Crystal record: RbK3Zn2Se4 (Cm)

RbK3Zn2Se4 was derived from K2ZnTe2 (Ibam) by replacing Te by Se, then replacing 25% of the K by Rb in an ordered pattern.

HSE06: hybrid DFT, gave the structure
r2SCAN: meta-GGA DFT, relaxed for itself
r2SCAN0+SOC: hybrid DFT, relaxed for itself

Computing times, on virtual CPUs of a shared AMD EPYC server
Method | k-points | One run
HSE06 | 3×3×3 | 64 s on 2 CPUs
r2SCAN | 5×5×5 | 2.4 min on 1 CPU
r2SCAN+D3(BJ) | 5×5×5 | 1.8 min on 2 CPUs
r2SCAN0+SOC | 3×3×3 | 4.1 min on 12 CPUs
One run is the wall time to compute the 10-atom cell from scratch, at fixed geometry with those k-points, plus any analysis of its bands, orbitals and charges, which differs between methods. Semilocal runs correct the energies, forces and stresses of HSE06 and r2SCAN0+SOC for a coarse k-mesh, and a single run's time leaves them out.

r2SCAN0 is a global hybrid on r2SCAN. r2SCAN0 typically makes a semiconductor's gap 0.7 eV too wide. The HSE06 k-mesh is coarse, which can put its gap about 0.05 eV off.

data_RbK3Zn2Se4
_symmetry_space_group_name_H-M 'Cm'
_symmetry_Int_Tables_number 8
_cell_length_a 15.089
_cell_length_b 6.521
_cell_length_c 7.052
_cell_angle_alpha 90
_cell_angle_beta 117.85
_cell_angle_gamma 90
loop_
_atom_site_label
_atom_site_fract_x
_atom_site_fract_y
_atom_site_fract_z
Rb1 0.8538 0 0.1868
K1 0.1439 0 0.8163
K2 0.6432 0 0.4691
K3 0.357 0 0.5328
Zn1 0.0006 0.2497 0.0003
Se1 0.5987 0 0.9024
Se2 0.3992 0 0.089
Se3 0.8958 0 0.7127
Se4 0.1073 0 0.2902

Property | Method and value
Band gap (eV) | HSE06 gives 3.10, r2SCAN gives 2.74, r2SCAN0+SOC gives 4.03
Formation energy (eV/atom) | HSE06 gives −1.167, r2SCAN gives −1.228
Volume per atom (Å³) | HSE06 gives 30.68, r2SCAN gives 30.20, r2SCAN0+SOC gives 30.03
Harmonic-mean electron mass (m_e) | r2SCAN gives 0.257
Harmonic-mean hole mass (m_e) | r2SCAN gives 1.74

In HSE06 the gap is direct.

At 0 K, HSE06 finds no imaginary vibration at the zone centre.